NbSiC2 (Pmn21)

The starting structure is that of SiC (F-43m), with 1/2 of the Si replaced by Nb in one ordered arrangement.

Our DFT code relaxed the cell in r2SCAN, with our DFT code's soft PAW datasets, plane waves to 500 eV, Gaussian smearing of 0.1 eV. That geometry also served for the hybrid HSE06 (our DFT code). A copy was also relaxed with PBEsol (our DFT code) and the machine-learned potential PET-OMat-S.

Computing times, on virtual CPUs of a shared AMD EPYC server
Method | k-points | One run
r2SCAN (our DFT code) | 11×5×8 | 53 s on 1 CPU
r2SCAN (GPAW) | 11×5×8 | not given
PBEsol (our DFT code) | 11×5×8 | 36 s on 1 CPU
r2SCAN+D3(BJ)-ATM (our DFT code) | 11×5×8 | 80 s on 1 CPU
MVS (VASP) | 11×5×8 | not given
HISS (our DFT code) | 10×5×8 | 58 s on 4 CPUs
HSE06 (our DFT code) | 10×5×8 | 55 s on 4 CPUs
PET-OMat-S | n/a | under 1 s on 1 CPU
One run is the wall time to compute the 8-atom cell from scratch, at fixed geometry with those k-points, plus any analysis of its bands, orbitals and charges, which differs between methods.

The formation energy's elemental references include diamond-cubic C. HSE06 tends to make a metal's bands too wide and its moments too large, so a GGA is often nearer to measurement. The density of states is a broadened average over interpolated bands, and can be 20% or more from the value at the Fermi level itself.

Orthorhombic, Pmn21 (No. 31), with a = 3.183 Å, b = 6.820 Å, c = 4.488 Å
C 2a (0, 0.604, 0.984), 2a (0, 0.153, 0.028)
Si 2a (0, 0.389, 0.252)
Nb 2a (0, 0.871, 0.236)

At 0 K, PBEsol finds no imaginary vibration at the zone centre.

Property | r2SCAN | HSE06 | PBEsol | PET-OMat-S
Formation energy (eV/atom) | 0.012 | n/a | 0.122 | 0.109
Volume per atom (Å³) | 12.18 | n/a | 12.03 | 12.32
Bulk modulus (GPa) | n/a | n/a | 201 | 191
Density of states at E_F (states/eV per atom) | 0.44 | 0.32 | 0.47 | n/a
Shear modulus (GPa) | n/a | n/a | 59 | 69
Debye temperature from elasticity (K) | n/a | n/a | 505 | 542
Highest phonon at Γ (cm⁻¹) | n/a | n/a | 748 | 746

It has no band gap in r2SCAN, and the states at the Fermi level are mainly Nb d. It has none in HISS or HSE06 either.